Relaxed structures: InGaNAs

In InGaNAs, one In atom in 9 was replaced by Si or Pb. All runs used one cell of 36 atoms, in which the atoms and the lattice relaxed.

InGaNAs (P3m1), relaxed in PBE (VASP):
{"group": "P3m1", "cell": {"a": 3.709, "c": 6.624}, "sites": [["As", "1a", 0, 0, 0.8438], ["Ga", "1a", 0, 0, 0.4592], ["In", "1b", "1/3", "2/3", 0.0584], ["N", "1b", "1/3", "2/3", 0.3886]]}

Si substituting for In in InGaNAs (P3m1), 1 in 9, relaxed in PBE (VASP):
{"group": "R3m", "cell": {"a": 11.209, "c": 19.427}, "sites": [["As", "9b", 0.2059, 0.103, 0.4022], ["As", "9b", 0.2186, 0.1093, 0.7222], ["As", "9b", 0.2195, 0.1097, 0.0599], ["Ga", "9b", 0.2164, 0.4328, 0.259], ["Ga", "9b", 0.2198, 0.1099, 0.2682], ["Ga", "9b", 0.22, 0.11, 0.9314], ["In", "3a", 0, 0, 0.133], ["In", "3a", 0, 0, 0.7956], ["In", "18c", 0.0006, 0.33, 0.7956], ["N", "3a", 0, 0, 0.2446], ["N", "3a", 0, 0, 0.5547], ["N", "3a", 0, 0, 0.9072], ["N", "18c", 0.0061, 0.3365, 0.9082], ["Si", "3a", 0, 0, 0.4632]]}
